Computed properties of Bi2Sb4Se2Te7 (Cm)

The starting structure is that of Sb2Te3 (R-3m), with 1/3 of the Sb replaced by Bi and 2/9 of the Te replaced by Se in one ordered arrangement.

Method
We optimised the atoms and lattice with plane-wave PBE+D3(BJ), keeping the symmetry. For comparison we relaxed it with the machine-learned potential SevenNet-0+D3(BJ).

Computing times, on virtual CPUs of a shared Intel Xeon (Granite Rapids) server
Method | k-points | One run
PBE+D3(BJ) | 6×3×6 | 97 s on 16 CPUs
SevenNet-0+D3(BJ) | n/a | under 1 s on 1 CPU
One run is the wall time to compute the 15-atom cell from scratch, at fixed geometry with those k-points, plus any analysis of its bands, orbitals and charges, which differs between methods.

Spin-orbit coupling is left out of the properties listed below, though the crystal holds Bi and Te.

Structure
The crystal is monoclinic (Cm). Its primitive cell in POSCAR format:
Bi2Sb4Se2Te7
1.0
0 4.2549 0
2.4406 0 -9.8974
-11.0536 -2.1275 -0.017
Se Sb Te Bi
2 4 7 2
Direct
0.9984 0.9921 0.9967
0.7434 0.649 0.4868
0.2027 0.7936 0.4055
0.866 0.8041 0.7321
0.7994 0.2023 0.5988
0.5318 0.8092 0.0635
0.2621 0.3739 0.5243
0.0678 0.6351 0.1355
0.9296 0.3665 0.8591
0.6682 0.9875 0.3365
0.5986 0.3778 0.1972
0.4023 0.6306 0.8045
0.3311 0.0007 0.6623
0.1308 0.1923 0.2615
0.4678 0.1851 0.9355

Properties
Property | PBE+D3(BJ) | SevenNet-0+D3(BJ)
Band gap (eV) | 0.05 | n/a
Formation energy (eV/atom) | −0.187 | −0.219
Volume per atom (Å³) | 31.04 | 30.91
Bulk modulus (GPa) | n/a | 43

The PBE+D3(BJ) gap is so narrow that the bands may be crossed or inverted.

Stability
At 0 K, SevenNet-0+D3(BJ) finds no imaginary vibration in a supercell of 60 atoms.